Relaxed structures: Au2CuIn2Sn

In Au2CuIn2Sn, one Cu atom in 4 was replaced by Zn, Pd or Pt. All runs used one cell of 24 atoms, in which the atoms and the lattice relaxed.

Au2CuIn2Sn (P-4m2), relaxed in PBEsol:
{"group": "P-4m2", "cell": {"a": 4.532, "c": 6.324}, "sites": [["Au", "2g", 0, 0.5, 0.2631], ["Cu", "1d", 0, 0, 0.5], ["In", "1a", 0, 0, 0], ["In", "1c", 0.5, 0.5, 0.5], ["Sn", "1b", 0.5, 0.5, 0]]}

Au2CuIn2Sn (P-4m2), relaxed in HSE06:
{"group": "P-4m2", "cell": {"a": 4.57, "c": 6.398}, "sites": [["Au", "2g", 0, 0.5, 0.2594], ["Cu", "1d", 0, 0, 0.5], ["In", "1a", 0, 0, 0], ["In", "1c", 0.5, 0.5, 0.5], ["Sn", "1b", 0.5, 0.5, 0]]}

Zn substituting for Cu in Au2CuIn2Sn (P-4m2), 1 in 4, relaxed in r2SCAN:
{"group": "I-4m2", "cell": {"a": 9.126, "c": 12.774}, "sites": [["Au", "8i", 0, 0.243, 0.6223], ["Au", "8i", 0, 0.2571, 0.1144], ["Cu", "2a", 0, 0, 0], ["Cu", "4f", 0, 0.5, 0.5102], ["In", "2c", 0, 0.5, 0.25], ["In", "2d", 0, 0.5, 0.75], ["In", "4e", 0, 0, 0.2354], ["In", "8g", 0.2487, 0.2487, 0.5], ["Sn", "8h", 0.2478, 0.2522, 0.25], ["Zn", "2b", 0, 0, 0.5]]}

Zn substituting for Cu in Au2CuIn2Sn (P-4m2), 1 in 4, relaxed in PBEsol:
{"group": "I-4m2", "cell": {"a": 9.091, "c": 12.67}, "sites": [["Au", "8i", 0, 0.2463, 0.6198], ["Au", "8i", 0, 0.2544, 0.1165], ["Cu", "2a", 0, 0, 0], ["Cu", "4f", 0, 0.5, 0.5053], ["In", "2c", 0, 0.5, 0.25], ["In", "2d", 0, 0.5, 0.75], ["In", "4e", 0, 0, 0.2406], ["In", "8g", 0.2492, 0.2492, 0], ["Sn", "8h", 0.2492, 0.2508, 0.25], ["Zn", "2b", 0, 0, 0.5]]}

Zn substituting for Cu in Au2CuIn2Sn (P-4m2), 1 in 4, relaxed in HSE06:
{"group": "I-4m2", "cell": {"a": 9.146, "c": 12.854}, "sites": [["Au", "8i", 0, 0.2439, 0.6223], ["Au", "8i", 0, 0.2553, 0.1177], ["Cu", "2a", 0, 0, 0], ["Cu", "4f", 0, 0.5, 0.5072], ["In", "2c", 0, 0.5, 0.25], ["In", "2d", 0, 0.5, 0.75], ["In", "4e", 0, 0, 0.2387], ["In", "8g", 0.2498, 0.2498, 0], ["Sn", "8h", 0.2487, 0.2513, 0.25], ["Zn", "2b", 0, 0, 0.5]]}

Pd substituting for Cu in Au2CuIn2Sn (P-4m2), 1 in 4, relaxed in r2SCAN:
{"group": "I-4m2", "cell": {"a": 9.1, "c": 12.811}, "sites": [["Au", "8i", 0, 0.2354, 0.1297], ["Au", "8i", 0, 0.2718, 0.6095], ["Cu", "2a", 0, 0, 0], ["Cu", "4f", 0, 0.5, 0.0245], ["In", "2c", 0, 0.5, 0.25], ["In", "2d", 0, 0.5, 0.75], ["In", "4e", 0, 0, 0.2792], ["In", "8g", 0.2419, 0.2419, 0], ["Pd", "2b", 0, 0, 0.5], ["Sn", "8h", 0.2436, 0.2564, 0.75]]}

Pd substituting for Cu in Au2CuIn2Sn (P-4m2), 1 in 4, relaxed in PBEsol:
{"group": "I-4m2", "cell": {"a": 9.042, "c": 12.73}, "sites": [["Au", "8i", 0, 0.235, 0.1297], ["Au", "8i", 0, 0.2716, 0.6094], ["Cu", "2a", 0, 0, 0], ["Cu", "4f", 0, 0.5, 0.0247], ["In", "2c", 0, 0.5, 0.25], ["In", "2d", 0, 0.5, 0.75], ["In", "4e", 0, 0, 0.2792], ["In", "8g", 0.2421, 0.2421, 0], ["Pd", "2b", 0, 0, 0.5], ["Sn", "8h", 0.2436, 0.2564, 0.75]]}

Pd substituting for Cu in Au2CuIn2Sn (P-4m2), 1 in 4, relaxed in HSE06:
{"group": "I-4m2", "cell": {"a": 9.148, "c": 12.81}, "sites": [["Au", "8i", 0, 0.2372, 0.1295], ["Au", "8i", 0, 0.2688, 0.6131], ["Cu", "2a", 0, 0, 0], ["Cu", "4f", 0, 0.5, 0.0209], ["In", "2c", 0, 0.5, 0.25], ["In", "2d", 0, 0.5, 0.75], ["In", "4e", 0, 0, 0.2773], ["In", "8g", 0.2444, 0.2444, 0], ["Pd", "2b", 0, 0, 0.5], ["Sn", "8h", 0.2448, 0.2552, 0.75]]}

Pt substituting for Cu in Au2CuIn2Sn (P-4m2), 1 in 4, relaxed in r2SCAN:
{"group": "I-4m2", "cell": {"a": 9.11, "c": 12.764}, "sites": [["Au", "8i", 0, 0.235, 0.1301], ["Au", "8i", 0, 0.2724, 0.6091], ["Cu", "2a", 0, 0, 0], ["Cu", "4f", 0, 0.5, 0.0259], ["In", "2c", 0, 0.5, 0.25], ["In", "2d", 0, 0.5, 0.75], ["In", "4e", 0, 0, 0.2804], ["In", "8g", 0.2421, 0.2421, 0], ["Pt", "2b", 0, 0, 0.5], ["Sn", "8h", 0.2435, 0.2565, 0.75]]}

Pt substituting for Cu in Au2CuIn2Sn (P-4m2), 1 in 4, relaxed in PBEsol:
{"group": "I-4m2", "cell": {"a": 9.051, "c": 12.694}, "sites": [["Au", "8i", 0, 0.2349, 0.1298], ["Au", "8i", 0, 0.2718, 0.6092], ["Cu", "2a", 0, 0, 0], ["Cu", "4f", 0, 0.5, 0.0255], ["In", "2c", 0, 0.5, 0.25], ["In", "2d", 0, 0.5, 0.75], ["In", "4e", 0, 0, 0.2796], ["In", "8g", 0.2422, 0.2422, 0], ["Pt", "2b", 0, 0, 0.5], ["Sn", "8h", 0.2436, 0.2564, 0.75]]}

Pt substituting for Cu in Au2CuIn2Sn (P-4m2), 1 in 4, relaxed in HSE06:
{"group": "I-4m2", "cell": {"a": 9.145, "c": 12.784}, "sites": [["Au", "8i", 0, 0.2364, 0.1299], ["Au", "8i", 0, 0.2694, 0.6126], ["Cu", "2a", 0, 0, 0], ["Cu", "4f", 0, 0.5, 0.0226], ["In", "2c", 0, 0.5, 0.25], ["In", "2d", 0, 0.5, 0.75], ["In", "4e", 0, 0, 0.2792], ["In", "8g", 0.2447, 0.2447, 0], ["Pt", "2b", 0, 0, 0.5], ["Sn", "8h", 0.2445, 0.2555, 0.75]]}
